Relaxed structures: HgZn4S2Te3

In HgZn4S2Te3, one Zn atom in 12 (site 1 of 4) was replaced by Sb or Au. All runs used one cell of 30 atoms, in which the atoms and the lattice relaxed.

HgZn4S2Te3 (Cm), relaxed in r2SCAN:
{"group": "Cm", "cell": {"a": 13.931, "b": 4.17, "c": 10.25, "beta": 120.08}, "sites": [["Hg", "2a", 0.2853, 0.5, 0.6854], ["S", "2a", 0.0908, 0.5, 0.6608], ["S", "2a", 0.198, 0, 0.0331], ["Te", "2a", 0.0046, 0, 0.2656], ["Te", "2a", 0.2985, 0.5, 0.4245], ["Te", "2a", 0.4129, 0, 0.8739], ["Zn", "2a", 0.0153, 0, 0.5318], ["Zn", "2a", 0.1134, 0.5, 0.9038], ["Zn", "2a", 0.1933, 0, 0.2593], ["Zn", "2a", 0.3879, 0, 0.1118]]}

HgZn4S2Te3 (Cm), relaxed in PBEsol:
{"group": "Cm", "cell": {"a": 13.812, "b": 4.136, "c": 10.165, "beta": 119.99}, "sites": [["Hg", "2a", 0.285, 0.5, 0.6859], ["S", "2a", 0.091, 0.5, 0.6605], ["S", "2a", 0.1976, 0, 0.0324], ["Te", "2a", 0.0047, 0, 0.2656], ["Te", "2a", 0.2985, 0.5, 0.4247], ["Te", "2a", 0.413, 0, 0.874], ["Zn", "2a", 0.0156, 0, 0.532], ["Zn", "2a", 0.1137, 0.5, 0.904], ["Zn", "2a", 0.1934, 0, 0.2589], ["Zn", "2a", 0.3877, 0, 0.1121]]}

HgZn4S2Te3 (Cm), relaxed in r2SCAN+D3(BJ):
{"group": "Cm", "cell": {"a": 13.85, "b": 4.144, "c": 10.192, "beta": 120.13}, "sites": [["Hg", "2a", 0.2848, 0.5, 0.6845], ["S", "2a", 0.0907, 0.5, 0.661], ["S", "2a", 0.1978, 0, 0.0326], ["Te", "2a", 0.0049, 0, 0.2662], ["Te", "2a", 0.2986, 0.5, 0.424], ["Te", "2a", 0.413, 0, 0.8742], ["Zn", "2a", 0.0158, 0, 0.5325], ["Zn", "2a", 0.1135, 0.5, 0.9043], ["Zn", "2a", 0.193, 0, 0.2586], ["Zn", "2a", 0.388, 0, 0.1121]]}

HgZn4S2Te3 (Cm), relaxed in PBE0:
{"group": "Cm", "cell": {"a": 13.971, "b": 4.187, "c": 10.28, "beta": 120.01}, "sites": [["Hg", "2a", 0.2862, 0.5, 0.687], ["S", "2a", 0.0922, 0.5, 0.6604], ["S", "2a", 0.1975, 0, 0.0335], ["Te", "2a", 0.004, 0, 0.2646], ["Te", "2a", 0.2985, 0.5, 0.4263], ["Te", "2a", 0.4119, 0, 0.8722], ["Zn", "2a", 0.0151, 0, 0.531], ["Zn", "2a", 0.1131, 0.5, 0.9031], ["Zn", "2a", 0.1938, 0, 0.2607], ["Zn", "2a", 0.3876, 0, 0.1111]]}

Sb substituting for Zn (site 1 of 4) in HgZn4S2Te3 (Cm), 1 in 12, spin-polarized, relaxed in r2SCAN:
30
Lattice="7.109 -6.2197 -0.1523 7.109 6.2197 -0.1523 -5.3649 0 9.0186" pbc="T T T"
S 11.161 0 -0.131
Te 7.599 -4.191 0.789
Zn 4.88 -4.09 0.806
Zn 4.951 0 0.755
Zn 4.88 4.09 0.806
Te 7.599 4.191 0.789
Te 7.559 0 1.027
Hg 8.451 -2.173 2.583
Hg 8.451 2.173 2.583
Hg 1.4 0 2.678
S 3.97 0 2.9
S 3.985 -4.065 2.956
S 3.985 4.065 2.956
Zn 11.637 0 3.712
Zn 4.404 -2.015 4.122
Zn 4.404 2.015 4.122
Te 6.941 -1.988 4.962
Te -0.126 0 5
Te 6.941 1.988 4.962
Te 3.07 -2.065 6.44
Te -3.6 0 6.435
Te 3.07 2.065 6.44
Zn 0.365 -2.1 6.533
Zn 0.365 2.1 6.533
Sb 7.855 0 7.102
Zn 3.992 -4.119 7.763
Zn 3.992 4.119 7.763
Zn 3.703 0 7.905
S -0.873 -2.075 8.58
S -0.873 2.075 8.58

Sb substituting for Zn (site 1 of 4) in HgZn4S2Te3 (Cm), 1 in 12, spin-polarized, relaxed in PBEsol:
30
Lattice="7.0514 -6.1731 -0.1731 7.0514 6.1731 -0.1731 -5.3496 0 8.9366" pbc="T T T"
S 11.064 0 -0.133
Te 7.519 -4.158 0.727
Zn 4.901 0 0.733
Te 7.519 4.158 0.727
Zn 4.834 -4.049 0.778
Zn 4.834 4.049 0.778
Te 7.496 0 1.007
Hg 8.392 -2.162 2.536
Hg 8.392 2.162 2.536
Hg 1.375 0 2.625
S 3.944 -4.019 2.914
S 3.916 0 2.855
S 3.944 4.019 2.914
Zn 11.532 0 3.599
Zn 4.36 -1.983 4.076
Zn 4.36 1.983 4.076
Te 6.889 -1.951 4.906
Te -0.143 0 4.935
Te 6.889 1.951 4.906
Te -3.598 0 6.345
Te 3.016 -2.045 6.357
Te 3.016 2.045 6.357
Zn 0.335 -2.081 6.466
Zn 0.335 2.081 6.466
Sb 7.783 0 7.046
Zn 3.936 -4.096 7.649
Zn 3.936 4.096 7.649
Zn 3.644 0 7.814
S -0.893 -2.05 8.489
S -0.893 2.05 8.489

Sb substituting for Zn (site 1 of 4) in HgZn4S2Te3 (Cm), 1 in 12, spin-polarized, relaxed in r2SCAN+D3(BJ):
30
Lattice="7.0646 -6.18 -0.1588 7.0646 6.18 -0.1588 -5.3408 0 8.9651" pbc="T T T"
S 11.084 0 -0.125
Zn 4.917 0 0.74
Te 7.548 -4.159 0.769
Zn 4.851 -4.058 0.791
Zn 4.851 4.058 0.791
Te 7.548 4.159 0.769
Te 7.51 0 1.019
Hg 8.402 -2.162 2.574
Hg 8.402 2.162 2.574
Hg 1.389 0 2.658
S 3.961 -4.031 2.932
S 3.943 0 2.872
S 3.961 4.031 2.932
Zn 11.561 0 3.655
Zn 4.374 -1.995 4.091
Zn 4.374 1.995 4.091
Te 6.893 -1.965 4.933
Te 6.893 1.965 4.933
Te -0.134 0 4.962
Te 3.041 -2.049 6.388
Te -3.59 0 6.377
Te 3.041 2.049 6.388
Zn 0.354 -2.085 6.492
Zn 0.354 2.085 6.492
Sb 7.808 0 7.078
Zn 3.957 -4.096 7.7
Zn 3.957 4.096 7.7
Zn 3.667 0 7.851
S -0.878 -2.057 8.523
S -0.878 2.057 8.523

Sb substituting for Zn (site 1 of 4) in HgZn4S2Te3 (Cm), 1 in 12, spin-polarized, relaxed in PBE0:
30
Lattice="7.1213 -6.2396 -0.1437 7.1213 6.2396 -0.1437 -5.3628 0 9.0444" pbc="T T T"
S 11.195 0 -0.138
Te 7.622 -4.207 0.837
Zn 4.893 -4.116 0.813
Zn 4.957 0 0.771
Zn 4.893 4.116 0.813
Te 7.622 4.207 0.837
Te 7.578 0 1.039
Hg 8.464 -2.159 2.586
Hg 8.464 2.159 2.586
Hg 1.402 0 2.696
S 3.963 0 2.923
S 3.968 -4.085 2.97
S 3.968 4.085 2.97
Zn 11.654 0 3.748
Zn 4.418 -2.028 4.144
Zn 4.418 2.028 4.144
Te 6.974 -1.987 4.97
Te -0.12 0 5.014
Te 6.974 1.987 4.97
Te 3.085 -2.076 6.473
Te -3.594 0 6.472
Te 3.085 2.076 6.473
Zn 0.374 -2.113 6.55
Zn 0.374 2.113 6.55
Sb 7.891 0 7.1
Zn 4.003 -4.129 7.816
Zn 4.003 4.129 7.816
Zn 3.729 0 7.931
S -0.859 -2.086 8.611
S -0.859 2.086 8.611

Sb substituting for Zn (site 1 of 4) in HgZn4S2Te3 (Cm), 1 in 12, spin-polarized, relaxed in HSE06:
30
Lattice="7.1277 -6.2462 -0.1436 7.1277 6.2462 -0.1436 -5.3672 0 9.0529" pbc="T T T"
S 11.208 0 -0.14
Te 7.629 -4.212 0.838
Zn 4.897 -4.119 0.815
Zn 4.961 0 0.772
Zn 4.897 4.119 0.815
Te 7.629 4.212 0.838
Te 7.586 0 1.04
Hg 8.469 -2.161 2.588
Hg 8.469 2.161 2.588
Hg 1.402 0 2.698
S 3.966 0 2.926
S 3.97 -4.089 2.973
S 3.97 4.089 2.973
Zn 11.663 0 3.753
Zn 4.423 -2.03 4.148
Zn 4.423 2.03 4.148
Te 6.981 -1.989 4.975
Te -0.12 0 5.019
Te 6.981 1.989 4.975
Te 3.088 -2.078 6.479
Te -3.596 0 6.48
Te 3.088 2.078 6.479
Zn 0.375 -2.116 6.556
Zn 0.375 2.116 6.556
Sb 7.899 0 7.107
Zn 4.007 -4.133 7.824
Zn 4.007 4.133 7.824
Zn 3.734 0 7.939
S -0.859 -2.088 8.62
S -0.859 2.088 8.62

Au substituting for Zn (site 1 of 4) in HgZn4S2Te3 (Cm), 1 in 12, relaxed in r2SCAN:
30
Lattice="7.0092 -6.1335 -0.0062 7.0092 6.1335 -0.0062 -5.1055 0 9.0047" pbc="T T T"
Zn 4.901 -4.103 0.876
Zn 4.921 0 0.854
Zn 4.901 4.103 0.876
Te 7.581 -4.116 1.077
Te 7.555 0 1.139
Te 7.581 4.116 1.077
Hg 8.393 -2.092 2.84
Hg 8.393 2.092 2.84
Hg 1.426 0 2.853
S 3.977 -4.08 3.04
S 3.999 0 3.026
S 3.977 4.08 3.04
Zn 4.414 -2.051 4.209
Zn 11.417 0 4.184
Zn 4.414 2.051 4.209
Te 6.882 -2.033 5.125
Te -0.105 0 5.147
Te 6.882 2.033 5.125
Te 3.194 -2.043 6.593
Te -3.727 0 6.582
Te 3.194 2.043 6.593
Zn 0.533 -2.079 6.658
Zn 0.533 2.079 6.658
Au 7.621 0 6.839
Zn 4.086 -4.09 7.983
Zn 4.01 0 8.03
Zn 4.086 4.09 7.983
S -0.681 -2.058 8.682
S -0.681 2.058 8.682
S 6.191 0 8.82

Au substituting for Zn (site 1 of 4) in HgZn4S2Te3 (Cm), 1 in 12, relaxed in PBEsol:
30
Lattice="6.9397 -6.0868 0.0023 6.9397 6.0868 0.0023 -5.044 0 8.9375" pbc="T T T"
Zn 4.855 -4.069 0.879
Zn 4.871 0 0.857
Zn 4.855 4.069 0.879
Te 7.507 -4.091 1.074
Te 7.486 0 1.143
Te 7.507 4.091 1.074
Hg 8.32 -2.081 2.817
Hg 1.418 0 2.836
Hg 8.32 2.081 2.817
S 3.936 -4.049 3.029
S 3.961 0 3.018
S 3.936 4.049 3.029
Zn 4.374 -2.036 4.186
Zn 11.301 0 4.172
Zn 4.374 2.036 4.186
Te 6.824 -2.023 5.099
Te -0.104 0 5.118
Te 6.824 2.023 5.099
Te 10.18 0 6.539
Zn 0.534 -2.059 6.619
Te 3.174 -2.027 6.554
Te 3.174 2.027 6.554
Zn 0.534 2.059 6.619
Au 7.515 0 6.778
Zn 4.062 -4.063 7.928
Zn 4.062 4.063 7.928
Zn 3.991 0 7.98
S -0.66 -2.041 8.632
S -0.66 2.041 8.632
S 6.156 0 8.769

Au substituting for Zn (site 1 of 4) in HgZn4S2Te3 (Cm), 1 in 12, relaxed in r2SCAN+D3(BJ):
30
Lattice="6.9678 -6.0906 -0.0068 6.9678 6.0906 -0.0068 -5.0761 0 8.9565" pbc="T T T"
Zn 4.891 0 0.845
Zn 4.876 -4.071 0.869
Zn 4.876 4.071 0.869
Te 7.537 -4.088 1.066
Te 7.509 0 1.13
Te 7.537 4.088 1.066
Hg 8.347 -2.078 2.83
Hg 1.418 0 2.845
Hg 8.347 2.078 2.83
S 3.956 -4.049 3.02
S 3.976 0 3.006
S 3.956 4.049 3.02
Zn 4.386 -2.034 4.182
Zn 11.348 0 4.152
Zn 4.386 2.034 4.182
Te 6.837 -2.013 5.101
Te -0.111 0 5.122
Te 6.837 2.013 5.101
Te 3.172 -2.029 6.55
Te -3.704 0 6.54
Te 3.172 2.029 6.55
Zn 0.529 -2.067 6.624
Zn 0.529 2.067 6.624
Au 7.579 0 6.827
Zn 4.063 -4.06 7.936
Zn 4.063 4.06 7.936
Zn 3.981 0 7.983
S -0.678 -2.043 8.637
S -0.678 2.043 8.637
S 6.146 0 8.783

Au substituting for Zn (site 1 of 4) in HgZn4S2Te3 (Cm), 1 in 12, relaxed in HSE06:
30
Lattice="7.0327 -6.171 0.0006 7.0327 6.171 0.0006 -5.1139 0 9.0298" pbc="T T T"
Zn 4.92 -4.138 0.894
Zn 4.94 0 0.874
Zn 4.92 4.138 0.894
Te 7.613 -4.141 1.114
Te 7.613 4.141 1.114
Te 7.591 0 1.157
Hg 8.422 -2.092 2.83
Hg 1.43 0 2.847
Hg 8.422 2.092 2.83
S 3.97 -4.111 3.064
S 3.995 0 3.052
S 3.97 4.111 3.064
Zn 4.423 -2.068 4.234
Zn 11.452 0 4.241
Zn 4.423 2.068 4.234
Te 6.918 -2.066 5.119
Te -0.085 0 5.148
Te 6.918 2.066 5.119
Te 3.219 -2.057 6.635
Te 10.31 0 6.626
Te 3.219 2.057 6.635
Zn 0.552 -2.087 6.685
Zn 0.552 2.087 6.685
Au 7.608 0 6.773
Zn 4.107 -4.122 8.023
Zn 4.107 4.122 8.023
Zn 4.056 0 8.063
S -0.668 -2.071 8.716
S -0.668 2.071 8.716
S 6.255 0 8.834
